Ti2GeSi2 (Immm)

Ti2GeSi2 was modelled from Ti2PtSi2 (Immm) by replacing Pt by Ge.

Our DFT code relaxed the cell in r2SCAN, with our DFT code's soft PAW datasets, plane waves to 500 eV, Gaussian smearing of 0.1 eV. A copy was also relaxed with the hybrid HSE06 (our DFT code).

Computing times, on virtual CPUs of a shared AMD EPYC server
Method | k-points | One run
r2SCAN (our DFT code) | 11×11×11 | 51 s on 1 CPU
LAK (VASP) | 11×11×11 | not given
TM (VASP) | 11×11×11 | not given
HSEsol (our DFT code) | 9×9×9 | 37 s on 6 CPUs
HSE06 (our DFT code) | 9×9×9 | 50 s on 6 CPUs
PBEsol+DMFT (w2dynamics) | 12×12×12 | not given
One run is the wall time to compute the 5-atom cell from scratch, at fixed geometry with those k-points, plus any analysis of its bands, orbitals and charges, which differs between methods. DMFT's k-points and times are for primitive cells, which can have fewer atoms, and one run covers its bands and all the iterations of its loop.

The cell's proportions changed by 27% as it relaxed. A machine-learned potential finds that this structure, once disturbed, distorts and gains at least 27 meV per atom. The plasma energy is the unscreened one, from the bands' slopes on the Fermi surface, which was sampled on a fine grid of its own, and not on the k-mesh. It is not the plasmon's energy, which is shifted by transitions between bands. Among metals that have been measured, Drude fits to optical data mostly come within 10% of such values for simple and noble metals. They are up to about 40% lower for transition metals and their compounds, and lower still for strongly correlated ones. The mean over directions is a root mean square. The product ρλ of resistivity and mean free path follows from the Fermi surface alone, which was sampled on a fine grid of its own, and not on the k-mesh. It assumes one mean free path λ for all electrons, and gives neither ρ nor λ by itself. The smaller it is, the less resistivity a thin film's or wire's surfaces add. As a guide to real films it is rough: among metals that have been measured, fits to resistivity against thickness match it for some, and are larger for most, at times tenfold. The mean over directions is a harmonic one. HSE06 tends to make a metal's bands too wide and its moments too large, so a GGA is often nearer to measurement.

Orthorhombic, Immm (No. 71), with a = 3.539 Å, b = 6.152 Å, c = 7.056 Å
Si 4g (0, 0.309, 0)
Ti 4i (0, 0, 0.270)
Ge 2b (1/2, 0, 0)

Formation energy (eV/atom): r2SCAN gives −0.466, HSE06 gives −0.485
Volume per atom (Å³): r2SCAN gives 15.36, HSE06 gives 15.21
Drude plasma energy (mean over directions), in eV: r2SCAN gives 2.61
Resistivity times mean free path, ρλ (mean over directions), in 10⁻¹⁶ Ω m²: r2SCAN gives 29.8

It has no band gap in r2SCAN, and the states at the Fermi level are mainly Ti d. It has none in HSEsol or HSE06 either. TM in the program VASP disagrees on the formation energy, giving −0.616 eV/atom. Dynamical mean-field theory (PBEsol+DMFT in w2dynamics; U = 3.7 eV and J = 0.57 eV on Ti d) describes the paramagnet at 600 K. Such results depend on U and J. The paramagnet is a Fermi liquid. It has a mass enhancement of 1.1 and no large unscreened d moment.

At 0 K, PBEsol in our DFT code finds no imaginary vibration at the zone centre, though the machine-learned potential PET-OMat-S finds it unstable, with imaginary vibration in a supercell of 40 atoms (down to 64i cm⁻¹).